Relaxed structures: Zr2TiGe2

Films of Zr2TiGe2 were cut with (100) or (101) faces. Each has the bulk's composition, and bare surfaces. Indices refer to the conventional cell of the ordered crystal (P4/mbm). The in-plane lattice was held at the bulk's, and all atoms relaxed.

Zr2TiGe2 (P4/mbm), relaxed in r2SCAN+SOC:
{"group": "P4/mbm", "cell": {"a": 6.967, "c": 3.802}, "sites": [["Ge", "4h", 0.132, 0.368, 0.5], ["Ti", "2b", 0, 0, 0.5], ["Zr", "4g", 0.1711, 0.6711, 0]]}

The (100) surface of Zr2TiGe2 (P4/mbm), 10.4 Å film, relaxed in r2SCAN:
15
Lattice="6.967 0 0 0 3.8019 0 0 0 22.2824" pbc="T T F"
Zr 4.741 0 6.595
Ge 2.653 1.901 6.676
Ti 0.014 1.901 7.7
Ge 4.389 1.901 8.578
Zr 2.266 0 8.801
Zr 5.788 0 9.924
Ge 0.935 1.901 10.237
Ti 3.483 1.901 11.141
Ge 6.032 1.901 12.046
Zr 1.179 0 12.359
Zr 4.701 0 13.482
Ge 2.578 1.901 13.704
Ti 6.953 1.901 14.582
Ge 4.314 1.901 15.606
Zr 2.226 0 15.687

The (100) surface of Zr2TiGe2 (P4/mbm), 10.4 Å film, relaxed in PBEsol:
15
Lattice="6.9127 0 0 0 3.759 0 0 0 22.2824" pbc="T T F"
Zr 4.729 0 6.634
Ge 2.63 1.879 6.682
Ti 0.008 1.879 7.736
Ge 4.346 1.879 8.594
Zr 2.239 0 8.808
Zr 5.738 0 9.933
Ge 0.929 1.879 10.245
Ti 3.456 1.879 11.141
Ge 5.983 1.879 12.037
Zr 1.175 0 12.349
Zr 4.674 0 13.475
Ge 2.566 1.879 13.688
Ti 6.905 1.879 14.546
Zr 2.184 0 15.648
Ge 4.283 1.879 15.6

The (100) surface of Zr2TiGe2 (P4/mbm), 10.4 Å film, relaxed in r2SCAN+SOC:
15
Lattice="6.9662 0 0 0 3.8025 0 0 0 22.2824" pbc="T T F"
Zr 4.739 0 6.596
Ge 2.652 1.901 6.677
Ti 0.014 1.901 7.701
Ge 4.388 1.901 8.578
Zr 2.266 0 8.802
Zr 5.788 0 9.922
Ge 0.935 1.901 10.238
Ti 3.483 1.901 11.141
Ge 6.031 1.901 12.045
Zr 1.178 0 12.36
Zr 4.7 0 13.48
Ge 2.579 1.901 13.704
Ti 6.953 1.901 14.582
Ge 4.314 1.901 15.605
Zr 2.227 0 15.686

The (101) surface of Zr2TiGe2 (P4/mbm), 11.6 Å film, relaxed in r2SCAN:
35
Lattice="6.967 0 0 0 7.9368 0 0 0 24.0382" pbc="T T F"
Ge 0.97 1.298 6.617
Zr 4.803 5.127 6.726
Ti 3.447 1.982 7.346
Ge 6.081 2.876 7.296
Zr 2.287 7.171 7.687
Ge 2.473 4.398 8.032
Zr 5.777 0.122 8.082
Ti 6.914 5.167 8.763
Ge 4.353 6.003 9.208
Zr 1.188 2.303 9.277
Zr 4.696 3.257 9.745
Ge 0.902 7.455 9.932
Ti 3.462 0.39 10.285
Ge 6.028 1.13 10.765
Zr 2.265 5.354 10.938
Zr 5.772 6.316 11.485
Ge 2.573 2.62 11.573
Ti 0 3.41 12.019
Ge 4.394 4.199 12.465
Zr 1.195 0.504 12.553
Zr 4.702 1.466 13.1
Ge 0.939 5.689 13.273
Ti 3.505 6.429 13.753
Ge 6.065 7.301 14.106
Zr 2.271 3.563 14.293
Ge 2.614 0.817 14.83
Zr 5.779 4.517 14.761
Ti 0.053 1.653 15.276
Ge 4.494 2.421 16.006
Zr 1.19 6.697 15.956
Zr 4.68 7.585 16.352
Ge 0.886 3.944 16.742
Ti 3.52 4.837 16.693
Zr 2.164 1.692 17.312
Ge 5.997 5.522 17.421

The (101) surface of Zr2TiGe2 (P4/mbm), 11.6 Å film, relaxed in PBEsol:
35
Lattice="6.9127 0 0 0 7.8686 0 0 0 24.0382" pbc="T T F"
Ge 0.965 1.274 6.672
Zr 4.763 5.094 6.771
Ti 3.436 1.952 7.396
Ge 6.04 2.854 7.363
Zr 2.277 7.092 7.722
Zr 5.728 0.119 8.136
Ge 2.449 4.345 8.061
Ti 6.86 5.125 8.783
Ge 4.317 5.943 9.238
Zr 1.18 2.277 9.312
Zr 4.659 3.219 9.768
Ge 0.898 7.39 9.949
Ti 3.438 0.374 10.319
Ge 5.98 1.118 10.782
Zr 2.239 5.299 10.94
Zr 5.727 6.262 11.489
Ge 2.558 2.59 11.583
Ti 0 3.381 12.019
Zr 1.185 0.499 12.549
Ge 4.355 4.171 12.456
Zr 4.674 1.462 13.098
Ge 0.933 5.643 13.256
Ti 3.475 6.387 13.719
Ge 6.014 7.24 14.089
Zr 2.254 3.542 14.271
Zr 5.733 4.484 14.726
Ge 2.596 0.818 14.801
Ti 0.053 1.636 15.255
Zr 1.184 6.643 15.903
Ge 4.464 2.416 15.978
Zr 4.636 7.538 16.316
Ti 3.477 4.809 16.642
Ge 0.873 3.907 16.675
Zr 2.15 1.667 17.267
Ge 5.948 5.487 17.366

The (101) surface of Zr2TiGe2 (P4/mbm), 11.6 Å film, relaxed in r2SCAN+SOC:
35
Lattice="6.9662 0 0 0 7.9364 0 0 0 24.0382" pbc="T T F"
Ge 0.969 1.299 6.616
Zr 4.802 5.13 6.725
Ti 3.447 1.986 7.343
Ge 6.08 2.878 7.297
Zr 2.287 7.173 7.686
Ge 2.473 4.4 8.033
Zr 5.776 0.125 8.083
Ti 6.914 5.168 8.762
Ge 4.352 6.004 9.207
Zr 1.188 2.304 9.277
Zr 4.696 3.257 9.746
Ge 0.901 7.455 9.932
Ti 3.462 0.391 10.286
Ge 6.028 1.131 10.766
Zr 2.265 5.354 10.938
Zr 5.77 6.317 11.485
Ge 2.573 2.62 11.573
Ti 0 3.41 12.019
Ge 4.393 4.199 12.465
Zr 1.196 0.503 12.553
Zr 4.702 1.466 13.1
Ge 0.938 5.688 13.272
Ti 3.504 6.428 13.753
Ge 6.065 7.3 14.107
Zr 2.27 3.562 14.292
Ge 2.614 0.816 14.831
Zr 5.778 4.516 14.761
Ti 0.052 1.652 15.276
Ge 4.494 2.419 16.006
Zr 1.19 6.694 15.955
Zr 4.68 7.583 16.352
Ge 0.886 3.942 16.742
Ti 3.519 4.833 16.695
Zr 2.164 1.69 17.313
Ge 5.997 5.52 17.423
